Relaxed structures: MgSO

Superlattices of MgSO and MgSeO were built with (0001) interfaces. Each has n planes of S and then n of Se, and n was varied. Indices refer to the conventional cell of the ordered crystal (R3m). Each stands free: its atoms and lattice relaxed, so the two kinds of layer share one in-plane lattice. The two pure crystals are given unstrained, in the same structure.

MgSO (R3m), unstable to distortion according to a learned potential, relaxed in PBEsol (VASP):
{"group": "R3m", "cell": {"a": 3.545, "c": 11.881}, "sites": [["Mg", "3a", 0, 0, 0.9829], ["O", "3a", 0, 0, 0.5807], ["S", "3a", 0, 0, 0.4364]]}

Mg2SeSO2 (R3m), 2 + 2 superlattice, unstable to distortion according to a learned potential, relaxed in PBEsol (VASP):
{"group": "R3m", "cell": {"a": 3.358, "c": 56.276}, "sites": [["Mg", "3a", 0, 0, 0.2429], ["Mg", "3a", 0, 0, 0.5037], ["Mg", "3a", 0, 0, 0.7391], ["Mg", "3a", 0, 0, 0.9818], ["O", "3a", 0, 0, 0.1559], ["O", "3a", 0, 0, 0.4089], ["O", "3a", 0, 0, 0.6335], ["O", "3a", 0, 0, 0.8949], ["S", "3a", 0, 0, 0.6032], ["S", "3a", 0, 0, 0.8644], ["Se", "3a", 0, 0, 0.1225], ["Se", "3a", 0, 0, 0.3492]]}
